Relaxed structures: Nb7Mo5

In Nb7Mo5, one Mo atom in 10 (next to 4 Mo and 4 Nb) was replaced by Ti, V or W. All runs used one cell of 24 atoms, in which the atoms and the lattice relaxed.

Nb7Mo5 (Cmmm), relaxed in r2SCAN:
{"group": "Cmmm", "cell": {"a": 6.482, "b": 19.432, "c": 3.221}, "sites": [["Mo", "2b", 0, 0.5, 0], ["Mo", "4f", 0.25, 0.25, 0.5], ["Mo", "4i", 0, 0.3311, 0], ["Nb", "2a", 0, 0, 0], ["Nb", "4i", 0, 0.1704, 0], ["Nb", "8q", 0.2423, 0.4161, 0.5]]}

Nb7Mo5 (Cmmm), relaxed in PBEsol:
{"group": "Cmmm", "cell": {"a": 6.425, "b": 19.27, "c": 3.198}, "sites": [["Mo", "2b", 0, 0.5, 0], ["Mo", "4f", 0.25, 0.25, 0.5], ["Mo", "4i", 0, 0.3314, 0], ["Nb", "2a", 0, 0, 0], ["Nb", "4i", 0, 0.1701, 0], ["Nb", "8q", 0.2433, 0.4161, 0.5]]}

Nb7Mo5 (Cmmm), relaxed in r2SCAN+SOC:
{"group": "Cmmm", "cell": {"a": 6.483, "b": 19.435, "c": 3.222}, "sites": [["Mo", "2b", 0, 0.5, 0], ["Mo", "4f", 0.25, 0.25, 0.5], ["Mo", "4i", 0, 0.3311, 0], ["Nb", "2a", 0, 0, 0], ["Nb", "4i", 0, 0.1704, 0], ["Nb", "8q", 0.2423, 0.4161, 0.5]]}

Nb7Mo5 (Cmmm), relaxed in HSE06:
{"group": "Cmmm", "cell": {"a": 6.458, "b": 19.349, "c": 3.204}, "sites": [["Mo", "2b", 0, 0.5, 0], ["Mo", "4f", 0.25, 0.25, 0.5], ["Mo", "4i", 0, 0.331, 0], ["Nb", "2a", 0, 0, 0], ["Nb", "4i", 0, 0.1707, 0], ["Nb", "8q", 0.2413, 0.4161, 0.5]]}

Nb7Mo5 (Cmmm), relaxed in HISS:
{"group": "Cmmm", "cell": {"a": 6.464, "b": 19.354, "c": 3.197}, "sites": [["Mo", "2b", 0, 0.5, 0], ["Mo", "4f", 0.25, 0.25, 0.5], ["Mo", "4i", 0, 0.3305, 0], ["Nb", "2a", 0, 0, 0], ["Nb", "4i", 0, 0.171, 0], ["Nb", "8q", 0.2398, 0.4162, 0.5]]}

Ti substituting for Mo (next to 4 Mo and 4 Nb) in Nb7Mo5 (Cmmm), 1 in 10, relaxed in r2SCAN:
{"group": "P2/m", "cell": {"a": 6.499, "b": 6.446, "c": 10.169, "beta": 107.46}, "sites": [["Mo", "1c", 0, 0, 0.5], ["Mo", "1f", 0, 0.5, 0.5], ["Mo", "1g", 0.5, 0, 0.5], ["Mo", "2j", 0.5, 0.2504, 0], ["Mo", "4o", 0.3327, 0.248, 0.6625], ["Nb", "2i", 0, 0.2506, 0], ["Nb", "2m", 0.1773, 0, 0.8315], ["Nb", "2m", 0.3388, 0, 0.1672], ["Nb", "2n", 0.1772, 0.5, 0.8331], ["Nb", "2n", 0.3407, 0.5, 0.1707], ["Nb", "4o", 0.1637, 0.2478, 0.3389], ["Ti", "1h", 0.5, 0.5, 0.5]]}

Ti substituting for Mo (next to 4 Mo and 4 Nb) in Nb7Mo5 (Cmmm), 1 in 10, relaxed in PBEsol:
{"group": "P2/m", "cell": {"a": 6.438, "b": 6.397, "c": 10.106, "beta": 107.83}, "sites": [["Mo", "1c", 0, 0, 0.5], ["Mo", "1f", 0, 0.5, 0.5], ["Mo", "1g", 0.5, 0, 0.5], ["Mo", "2j", 0.5, 0.2503, 0], ["Mo", "4o", 0.3326, 0.2484, 0.6629], ["Nb", "2i", 0, 0.2504, 0], ["Nb", "2m", 0.1756, 0, 0.8314], ["Nb", "2m", 0.3384, 0, 0.1674], ["Nb", "2n", 0.1758, 0.5, 0.8331], ["Nb", "2n", 0.3399, 0.5, 0.1702], ["Nb", "4o", 0.1646, 0.2481, 0.3386], ["Ti", "1h", 0.5, 0.5, 0.5]]}

Ti substituting for Mo (next to 4 Mo and 4 Nb) in Nb7Mo5 (Cmmm), 1 in 10, relaxed in HSE06:
{"group": "P2/m", "cell": {"a": 6.483, "b": 6.411, "c": 10.083, "beta": 106.73}, "sites": [["Mo", "1c", 0, 0, 0.5], ["Mo", "1f", 0, 0.5, 0.5], ["Mo", "1g", 0.5, 0, 0.5], ["Mo", "2j", 0.5, 0.2503, 0], ["Mo", "4o", 0.3322, 0.2478, 0.6622], ["Nb", "2i", 0, 0.2509, 0], ["Nb", "2m", 0.1787, 0, 0.8311], ["Nb", "2m", 0.3394, 0, 0.1661], ["Nb", "2n", 0.1777, 0.5, 0.8328], ["Nb", "2n", 0.3419, 0.5, 0.1706], ["Nb", "4o", 0.1637, 0.2473, 0.3395], ["Ti", "1h", 0.5, 0.5, 0.5]]}

Ti substituting for Mo (next to 4 Mo and 4 Nb) in Nb7Mo5 (Cmmm), 1 in 10, relaxed in HISS:
{"group": "P2/m", "cell": {"a": 6.504, "b": 6.403, "c": 10.046, "beta": 106.18}, "sites": [["Mo", "1c", 0, 0, 0.5], ["Mo", "1f", 0, 0.5, 0.5], ["Mo", "1g", 0.5, 0, 0.5], ["Mo", "2j", 0.5, 0.2503, 0], ["Mo", "4o", 0.3318, 0.2477, 0.6616], ["Nb", "2i", 0, 0.2514, 0], ["Nb", "2m", 0.1812, 0, 0.8309], ["Nb", "2m", 0.3405, 0, 0.1651], ["Nb", "2n", 0.1789, 0.5, 0.8319], ["Nb", "2n", 0.3432, 0.5, 0.1702], ["Nb", "4o", 0.1632, 0.2467, 0.3402], ["Ti", "1h", 0.5, 0.5, 0.5]]}

V substituting for Mo (next to 4 Mo and 4 Nb) in Nb7Mo5 (Cmmm), 1 in 10, relaxed in r2SCAN:
{"group": "P2/m", "cell": {"a": 6.474, "b": 6.43, "c": 10.19, "beta": 107.94}, "sites": [["Mo", "1c", 0, 0, 0.5], ["Mo", "1f", 0, 0.5, 0.5], ["Mo", "1g", 0.5, 0, 0.5], ["Mo", "2j", 0.5, 0.25, 0], ["Mo", "4o", 0.333, 0.2507, 0.6612], ["Nb", "2i", 0, 0.2501, 0], ["Nb", "2m", 0.175, 0, 0.8312], ["Nb", "2m", 0.3403, 0, 0.1676], ["Nb", "2n", 0.1753, 0.5, 0.8324], ["Nb", "2n", 0.3412, 0.5, 0.17], ["Nb", "4o", 0.169, 0.2503, 0.3408], ["V", "1h", 0.5, 0.5, 0.5]]}

V substituting for Mo (next to 4 Mo and 4 Nb) in Nb7Mo5 (Cmmm), 1 in 10, relaxed in PBEsol:
{"group": "P2/m", "cell": {"a": 6.415, "b": 6.383, "c": 10.124, "beta": 108.26}, "sites": [["Mo", "1c", 0, 0, 0.5], ["Mo", "1f", 0, 0.5, 0.5], ["Mo", "1g", 0.5, 0, 0.5], ["Mo", "2j", 0.5, 0.2501, 0], ["Mo", "4o", 0.3325, 0.2508, 0.6617], ["Nb", "2i", 0, 0.2501, 0], ["Nb", "2m", 0.1733, 0, 0.8311], ["Nb", "2m", 0.3401, 0, 0.1678], ["Nb", "2n", 0.1737, 0.5, 0.8324], ["Nb", "2n", 0.3409, 0.5, 0.1698], ["Nb", "4o", 0.17, 0.2505, 0.3405], ["V", "1h", 0.5, 0.5, 0.5]]}

V substituting for Mo (next to 4 Mo and 4 Nb) in Nb7Mo5 (Cmmm), 1 in 10, relaxed in HSE06:
{"group": "P2/m", "cell": {"a": 6.453, "b": 6.391, "c": 10.115, "beta": 107.31}, "sites": [["Mo", "1c", 0, 0, 0.5], ["Mo", "1f", 0, 0.5, 0.5], ["Mo", "1g", 0.5, 0, 0.5], ["Mo", "2j", 0.5, 0.25, 0], ["Mo", "4o", 0.3339, 0.2509, 0.6605], ["Nb", "2i", 0, 0.25, 0], ["Nb", "2m", 0.1766, 0, 0.8311], ["Nb", "2m", 0.3404, 0, 0.167], ["Nb", "2n", 0.1768, 0.5, 0.8322], ["Nb", "2n", 0.3412, 0.5, 0.1695], ["Nb", "4o", 0.1683, 0.2502, 0.3413], ["V", "1h", 0.5, 0.5, 0.5]]}

V substituting for Mo (next to 4 Mo and 4 Nb) in Nb7Mo5 (Cmmm), 1 in 10, relaxed in HISS:
{"group": "P2/m", "cell": {"a": 6.469, "b": 6.375, "c": 10.093, "beta": 106.92}, "sites": [["Mo", "1c", 0, 0, 0.5], ["Mo", "1f", 0, 0.5, 0.5], ["Mo", "1g", 0.5, 0, 0.5], ["Mo", "2j", 0.5, 0.25, 0], ["Mo", "4o", 0.3356, 0.2512, 0.659], ["Nb", "2i", 0, 0.2497, 0], ["Nb", "2m", 0.1804, 0, 0.8314], ["Nb", "2m", 0.3404, 0, 0.1668], ["Nb", "2n", 0.1803, 0.5, 0.832], ["Nb", "2n", 0.3412, 0.5, 0.1694], ["Nb", "4o", 0.1658, 0.2501, 0.3416], ["V", "1h", 0.5, 0.5, 0.5]]}

W substituting for Mo (next to 4 Mo and 4 Nb) in Nb7Mo5 (Cmmm), 1 in 10, relaxed in r2SCAN:
{"group": "P2/m", "cell": {"a": 6.484, "b": 6.444, "c": 10.237, "beta": 108.33}, "sites": [["Mo", "1c", 0, 0, 0.5], ["Mo", "1f", 0, 0.5, 0.5], ["Mo", "1g", 0.5, 0, 0.5], ["Mo", "2j", 0.5, 0.2501, 0], ["Mo", "4o", 0.3318, 0.25, 0.6621], ["Nb", "2i", 0, 0.2503, 0], ["Nb", "2m", 0.1744, 0, 0.8322], ["Nb", "2m", 0.3411, 0, 0.1676], ["Nb", "2n", 0.1746, 0.5, 0.8325], ["Nb", "2n", 0.3414, 0.5, 0.1687], ["Nb", "4o", 0.1688, 0.2495, 0.3402], ["W", "1h", 0.5, 0.5, 0.5]]}

W substituting for Mo (next to 4 Mo and 4 Nb) in Nb7Mo5 (Cmmm), 1 in 10, relaxed in PBEsol:
{"group": "P2/m", "cell": {"a": 6.427, "b": 6.397, "c": 10.155, "beta": 108.34}, "sites": [["Mo", "1c", 0, 0, 0.5], ["Mo", "1f", 0, 0.5, 0.5], ["Mo", "1g", 0.5, 0, 0.5], ["Mo", "2j", 0.5, 0.2502, 0], ["Mo", "4o", 0.332, 0.2499, 0.6627], ["Nb", "2i", 0, 0.2502, 0], ["Nb", "2m", 0.1734, 0, 0.8323], ["Nb", "2m", 0.3402, 0, 0.1676], ["Nb", "2n", 0.1735, 0.5, 0.8324], ["Nb", "2n", 0.3404, 0.5, 0.1685], ["Nb", "4o", 0.1686, 0.2495, 0.3396], ["W", "1h", 0.5, 0.5, 0.5]]}

W substituting for Mo (next to 4 Mo and 4 Nb) in Nb7Mo5 (Cmmm), 1 in 10, relaxed in r2SCAN+SOC:
{"group": "P2/m", "cell": {"a": 6.485, "b": 6.444, "c": 10.236, "beta": 108.32}, "sites": [["Mo", "1c", 0, 0, 0.5], ["Mo", "1f", 0, 0.5, 0.5], ["Mo", "1g", 0.5, 0, 0.5], ["Mo", "2j", 0.5, 0.2501, 0], ["Mo", "4o", 0.3319, 0.25, 0.6621], ["Nb", "2i", 0, 0.2503, 0], ["Nb", "2m", 0.1745, 0, 0.8323], ["Nb", "2m", 0.3411, 0, 0.1676], ["Nb", "2n", 0.1747, 0.5, 0.8325], ["Nb", "2n", 0.3414, 0.5, 0.1688], ["Nb", "4o", 0.1687, 0.2495, 0.3401], ["W", "1h", 0.5, 0.5, 0.5]]}

W substituting for Mo (next to 4 Mo and 4 Nb) in Nb7Mo5 (Cmmm), 1 in 10, relaxed in HSE06:
{"group": "P2/m", "cell": {"a": 6.461, "b": 6.411, "c": 10.188, "beta": 108.29}, "sites": [["Mo", "1c", 0, 0, 0.5], ["Mo", "1f", 0, 0.5, 0.5], ["Mo", "1g", 0.5, 0, 0.5], ["Mo", "2j", 0.5, 0.2501, 0], ["Mo", "4o", 0.3315, 0.2498, 0.6619], ["Nb", "2i", 0, 0.2504, 0], ["Nb", "2m", 0.1754, 0, 0.8323], ["Nb", "2m", 0.342, 0, 0.1673], ["Nb", "2n", 0.1756, 0.5, 0.8327], ["Nb", "2n", 0.3423, 0.5, 0.1686], ["Nb", "4o", 0.1689, 0.2493, 0.3406], ["W", "1h", 0.5, 0.5, 0.5]]}

W substituting for Mo (next to 4 Mo and 4 Nb) in Nb7Mo5 (Cmmm), 1 in 10, relaxed in HISS:
{"group": "P2/m", "cell": {"a": 6.47, "b": 6.396, "c": 10.178, "beta": 108.09}, "sites": [["Mo", "1c", 0, 0, 0.5], ["Mo", "1f", 0, 0.5, 0.5], ["Mo", "1g", 0.5, 0, 0.5], ["Mo", "2j", 0.5, 0.2501, 0], ["Mo", "4o", 0.331, 0.2498, 0.6609], ["Nb", "2i", 0, 0.2504, 0], ["Nb", "2m", 0.177, 0, 0.8322], ["Nb", "2m", 0.3436, 0, 0.167], ["Nb", "2n", 0.1772, 0.5, 0.8328], ["Nb", "2n", 0.344, 0.5, 0.1686], ["Nb", "4o", 0.1689, 0.2491, 0.341], ["W", "1h", 0.5, 0.5, 0.5]]}
